Relaxed structures from a DFT study of GaN (P63mc) with Si on 6.25% of the N sites (2.7×10²¹ cm⁻³); periodic array of neutral dopants, at the undoped r2SCAN lattice

They can include metastable forms, forms that only their symmetry keeps from distorting, and reference structures, such as a clean host or a free molecule. Many lattices were held, and may come from another functional.

A doped cell (Ga16SiN15), relaxed in r2SCAN on the undoped crystal's lattice:
{"group": "P3m1", "cell": {"a": 6.368, "c": 10.369}, "sites": [["Ga", "1a", 0, 0, 0.2441], ["Ga", "1a", 0, 0, 0.7515], ["Ga", "1b", "1/3", "2/3", 0.0336], ["Ga", "1b", "1/3", "2/3", 0.5011], ["Ga", "3d", 0.3272, 0.1636, 0.495], ["Ga", "3d", 0.3375, 0.1687, 0.0012], ["Ga", "3d", 0.5024, 0.0048, 0.2562], ["Ga", "3d", 0.514, 0.028, 0.7359], ["N", "1a", 0, 0, 0.0566], ["N", "1a", 0, 0, 0.5635], ["N", "1b", "1/3", "2/3", 0.3125], ["N", "3d", 0.3271, 0.1635, 0.3111], ["N", "3d", 0.3346, 0.1673, 0.8113], ["N", "3d", 0.5036, 0.0073, 0.5513], ["N", "3d", 0.5053, 0.0107, 0.0721], ["Si", "1b", "1/3", "2/3", 0.8231]]}
